Crystal record: PdVGeSi (Pm)

This crystal was built from PdNiGeSi (Pm; itself made from PdNiGe2 by substitution) by replacing Ni by V.

Method
The DFT code relaxed the cell in PBEsol, with the DFT code's soft PAW datasets, plane waves to 420 eV, Gaussian smearing of 0.1 eV. A copy was also relaxed with the machine-learned potential PET-OMat-S and r2SCAN.

Computing times, on virtual CPUs of a shared Intel Xeon (Granite Rapids) server
Method | k-points | One run
PBEsol | 7×12×7 | 3.5 min on 2 CPUs
r2SCAN | 7×12×7 | 3.2 min on 2 CPUs
PET-OMat-S | n/a | under 1 s on 1 CPU
One run is the wall time to compute the 8-atom cell from scratch, at fixed geometry with those k-points, plus any analysis of its bands, orbitals and charges, which differs between methods.

The cell's proportions changed by 23% as it relaxed. The density of states is a broadened average over interpolated bands, and can be 20% or more from the value at the Fermi level itself.

Properties
Method | Formation energy (eV/atom) | Volume per atom (Å³) | Bulk modulus (GPa) | Density of states at E_F (states/eV per atom)
PBEsol | −0.384 | 14.55 | n/a | 0.57
PET-OMat-S | −0.319 | 15.17 | 137 | n/a
r2SCAN | −0.302 | 14.91 | n/a | 0.55

It has no band gap in PBEsol, and the states at the Fermi level are mainly V d.

Stability
At 0 K, PET-OMat-S finds no imaginary vibration in a supercell of 16 atoms.

Structure
data_PdVGeSi
_symmetry_space_group_name_H-M 'Pm'
_symmetry_Int_Tables_number 6
_cell_length_a 5.834
_cell_length_b 3.063
_cell_length_c 6.517
_cell_angle_alpha 90
_cell_angle_beta 91.94
_cell_angle_gamma 90
loop_
_atom_site_label
_atom_site_fract_x
_atom_site_fract_y
_atom_site_fract_z
Si1 0.6717 0.5 0.322
Si2 0.8287 0 0.7903
V1 0.5472 0.5 0.9493
V2 0.9657 0.5 0.058
Ge1 0.1868 0.5 0.7106
Ge2 0.311 0 0.1723
Pd1 0.4991 0 0.5652
Pd2 0.9899 0 0.4322